Relaxed structures: ScRuGa5

In ScRuGa5, one Sc atom in 4 was replaced by Lu, Hf or Ta. All runs used one cell of 28 atoms, in which the atoms and the lattice relaxed.

ScRuGa5 (P4/mmm), relaxed in r2SCAN+SOC:
{"group": "P4/mmm", "cell": {"a": 4.211, "c": 6.657}, "sites": [["Ga", "1c", 0.5, 0.5, 0], ["Ga", "4i", 0, 0.5, 0.2967], ["Ru", "1b", 0, 0, 0.5], ["Sc", "1a", 0, 0, 0]]}

ScRuGa5 (P4/mmm), relaxed in HSE06:
{"group": "P4/mmm", "cell": {"a": 4.215, "c": 6.683}, "sites": [["Ga", "1c", 0.5, 0.5, 0], ["Ga", "4i", 0, 0.5, 0.2984], ["Ru", "1b", 0, 0, 0.5], ["Sc", "1a", 0, 0, 0]]}

Lu substituting for Sc in ScRuGa5 (P4/mmm), 1 in 4, relaxed in r2SCAN:
{"group": "I4/mmm", "cell": {"a": 8.441, "c": 13.371}, "sites": [["Ga", "8h", 0.2478, 0.2478, 0.5], ["Ga", "16n", 0, 0.2494, 0.3516], ["Ga", "16n", 0, 0.2519, 0.1498], ["Lu", "2a", 0, 0, 0], ["Ru", "4d", 0, 0.5, 0.25], ["Ru", "4e", 0, 0, 0.2493], ["Sc", "2b", 0, 0, 0.5], ["Sc", "4c", 0, 0.5, 0]]}

Lu substituting for Sc in ScRuGa5 (P4/mmm), 1 in 4, relaxed in PBEsol:
{"group": "I4/mmm", "cell": {"a": 8.393, "c": 13.323}, "sites": [["Ga", "8h", 0.2483, 0.2483, 0.5], ["Ga", "16n", 0, 0.2496, 0.3525], ["Ga", "16n", 0, 0.2517, 0.1491], ["Lu", "2a", 0, 0, 0], ["Ru", "4d", 0, 0.5, 0.25], ["Ru", "4e", 0, 0, 0.2498], ["Sc", "2b", 0, 0, 0.5], ["Sc", "4c", 0, 0.5, 0]]}

Lu substituting for Sc in ScRuGa5 (P4/mmm), 1 in 4, relaxed in r2SCAN+SOC:
{"group": "I4/mmm", "cell": {"a": 8.442, "c": 13.361}, "sites": [["Ga", "8h", 0.248, 0.248, 0.5], ["Ga", "16n", 0, 0.2494, 0.3517], ["Ga", "16n", 0, 0.2518, 0.1497], ["Lu", "2a", 0, 0, 0], ["Ru", "4d", 0, 0.5, 0.25], ["Ru", "4e", 0, 0, 0.2494], ["Sc", "2b", 0, 0, 0.5], ["Sc", "4c", 0, 0.5, 0]]}

Lu substituting for Sc in ScRuGa5 (P4/mmm), 1 in 4, relaxed in HSE06:
{"group": "I4/mmm", "cell": {"a": 8.455, "c": 13.427}, "sites": [["Ga", "8h", 0.2477, 0.2477, 0.5], ["Ga", "16n", 0, 0.2493, 0.3509], ["Ga", "16n", 0, 0.252, 0.1508], ["Lu", "2a", 0, 0, 0], ["Ru", "4d", 0, 0.5, 0.25], ["Ru", "4e", 0, 0, 0.2492], ["Sc", "2b", 0, 0, 0.5], ["Sc", "4c", 0, 0.5, 0]]}

Hf substituting for Sc in ScRuGa5 (P4/mmm), 1 in 4, relaxed in r2SCAN:
{"group": "I4/mmm", "cell": {"a": 8.403, "c": 13.336}, "sites": [["Ga", "8h", 0.2497, 0.2497, 0.5], ["Ga", "16n", 0, 0.2498, 0.3513], ["Ga", "16n", 0, 0.2501, 0.1482], ["Hf", "2a", 0, 0, 0], ["Ru", "4d", 0, 0.5, 0.25], ["Ru", "4e", 0, 0, 0.2497], ["Sc", "2b", 0, 0, 0.5], ["Sc", "4c", 0, 0.5, 0]]}

Hf substituting for Sc in ScRuGa5 (P4/mmm), 1 in 4, relaxed in PBEsol:
{"group": "I4/mmm", "cell": {"a": 8.352, "c": 13.306}, "sites": [["Ga", "8h", 0.2496, 0.2496, 0.5], ["Ga", "16n", 0, 0.2497, 0.3521], ["Ga", "16n", 0, 0.2503, 0.1475], ["Hf", "2a", 0, 0, 0], ["Ru", "4d", 0, 0.5, 0.25], ["Ru", "4e", 0, 0, 0.2494], ["Sc", "2b", 0, 0, 0.5], ["Sc", "4c", 0, 0.5, 0]]}

Hf substituting for Sc in ScRuGa5 (P4/mmm), 1 in 4, relaxed in r2SCAN+SOC:
{"group": "I4/mmm", "cell": {"a": 8.404, "c": 13.329}, "sites": [["Ga", "8h", 0.2497, 0.2497, 0.5], ["Ga", "16n", 0, 0.2498, 0.3513], ["Ga", "16n", 0, 0.2502, 0.1481], ["Hf", "2a", 0, 0, 0], ["Ru", "4d", 0, 0.5, 0.25], ["Ru", "4e", 0, 0, 0.2494], ["Sc", "2b", 0, 0, 0.5], ["Sc", "4c", 0, 0.5, 0]]}

Hf substituting for Sc in ScRuGa5 (P4/mmm), 1 in 4, relaxed in HSE06:
{"group": "I4/mmm", "cell": {"a": 8.417, "c": 13.376}, "sites": [["Ga", "8h", 0.2496, 0.2496, 0.5], ["Ga", "16n", 0, 0.2496, 0.3503], ["Ga", "16n", 0, 0.2502, 0.149], ["Hf", "2a", 0, 0, 0], ["Ru", "4d", 0, 0.5, 0.25], ["Ru", "4e", 0, 0, 0.2493], ["Sc", "2b", 0, 0, 0.5], ["Sc", "4c", 0, 0.5, 0]]}

Ta substituting for Sc in ScRuGa5 (P4/mmm), 1 in 4, relaxed in r2SCAN:
{"group": "I4/mmm", "cell": {"a": 8.367, "c": 13.307}, "sites": [["Ga", "8h", 0.2491, 0.2491, 0], ["Ga", "16n", 0, 0.2479, 0.1468], ["Ga", "16n", 0, 0.2505, 0.3515], ["Ru", "4d", 0, 0.5, 0.25], ["Ru", "4e", 0, 0, 0.25], ["Sc", "2b", 0, 0, 0.5], ["Sc", "4c", 0, 0.5, 0], ["Ta", "2a", 0, 0, 0]]}

Ta substituting for Sc in ScRuGa5 (P4/mmm), 1 in 4, relaxed in PBEsol:
{"group": "I4/mmm", "cell": {"a": 8.326, "c": 13.258}, "sites": [["Ga", "8h", 0.2494, 0.2494, 0], ["Ga", "16n", 0, 0.2483, 0.1462], ["Ga", "16n", 0, 0.2504, 0.3522], ["Ru", "4d", 0, 0.5, 0.25], ["Ru", "4e", 0, 0, 0.2497], ["Sc", "2b", 0, 0, 0.5], ["Sc", "4c", 0, 0.5, 0], ["Ta", "2a", 0, 0, 0]]}

Ta substituting for Sc in ScRuGa5 (P4/mmm), 1 in 4, relaxed in r2SCAN+SOC:
{"group": "I4/mmm", "cell": {"a": 8.369, "c": 13.299}, "sites": [["Ga", "8h", 0.249, 0.249, 0], ["Ga", "16n", 0, 0.2478, 0.1468], ["Ga", "16n", 0, 0.2506, 0.3515], ["Ru", "4d", 0, 0.5, 0.25], ["Ru", "4e", 0, 0, 0.2501], ["Sc", "2b", 0, 0, 0.5], ["Sc", "4c", 0, 0.5, 0], ["Ta", "2a", 0, 0, 0]]}

Ta substituting for Sc in ScRuGa5 (P4/mmm), 1 in 4, relaxed in HSE06:
{"group": "I4/mmm", "cell": {"a": 8.373, "c": 13.357}, "sites": [["Ga", "8h", 0.2489, 0.2489, 0], ["Ga", "16n", 0, 0.2475, 0.1476], ["Ga", "16n", 0, 0.2506, 0.3505], ["Ru", "4d", 0, 0.5, 0.25], ["Ru", "4e", 0, 0, 0.2502], ["Sc", "2b", 0, 0, 0.5], ["Sc", "4c", 0, 0.5, 0], ["Ta", "2a", 0, 0, 0]]}
